Relaxed structures: CdBe4SSe4

One point defect at a time was put into CdBe4SSe4: Be vacancy (next to 4 Se); Se vacancy (3-fold site). The perfect cell has 30 atoms. Its lattice was held, and the atoms relaxed.

A neutral Be vacancy (next to 4 Se) in CdBe4SSe4 (Imm2), 30-atom cell, spin-polarized, relaxed in PBE (VASP):
29
Lattice="-3.7379 0 -5.3671 -7.4758 0 5.3671 1.8689 9.3741 2.6835" pbc="T T T"
Cd -3.739 0.019 -5.302
Be -5.608 1.898 -2.694
Se -7.485 2.103 -1.461
Se -3.726 2.115 -1.468
Se -3.743 5.665 -1.41
S -3.74 9.367 -0.907
Be -3.738 3.849 -0.052
Be -7.464 3.868 -0.076
Be -3.767 7.463 0.011
Cd -3.746 0.011 0.088
Se -5.6 3.679 1.191
Se -1.886 7.26 1.243
Se -9.347 3.741 1.252
Se -1.882 3.714 1.273
Se -5.587 7.089 1.294
S -9.334 0.022 1.751
Be -9.324 1.93 2.643
Be -5.615 1.918 2.637
Be -9.335 5.549 2.636
Be -1.87 5.529 2.649
Cd -5.596 9.28 2.705
Se -7.474 2.147 3.903
Se -7.593 5.701 4.015
Se -3.661 5.695 3.993
S -3.744 9.363 4.462
Be -7.479 3.884 5.311
Be -7.482 7.498 5.349
Be -3.685 7.459 5.379
Se -5.609 7.272 6.593

A neutral Se vacancy (3-fold site) in CdBe4SSe4 (Imm2), 30-atom cell, relaxed in PBE (VASP):
29
Lattice="-3.7379 0 -5.3671 -7.4758 0 5.3671 1.8689 9.3741 2.6835" pbc="T T T"
S -5.425 0.013 -3.691
Be -5.578 1.869 -2.716
Be -1.842 1.913 -2.634
Be -1.868 5.587 -2.625
Se -7.459 2.157 -1.432
Se -3.742 2.165 -1.431
Se -3.742 5.719 -1.38
Be -0.286 7.584 -0.171
Be -7.47 3.886 0.004
Be -3.74 3.873 -0.005
Be -3.729 7.588 -0.022
Cd -7.556 0.081 0.145
Cd -3.639 0.092 0.147
Se -1.872 3.74 1.299
Se -9.337 3.832 1.314
Se -5.612 3.754 1.321
Se -5.582 7.33 1.278
Se -1.894 7.315 1.293
S -9.483 0.04 1.714
S -5.613 0.042 1.788
Be -5.613 5.576 2.66
Be -1.856 5.551 2.657
Be -5.651 1.94 2.773
Se -7.484 1.951 4.038
Se -7.464 5.687 4.01
Se -3.751 5.719 4.004
Be -3.518 7.556 5.26
Be -7.479 3.769 5.357
Cd -5.622 8.279 7.36
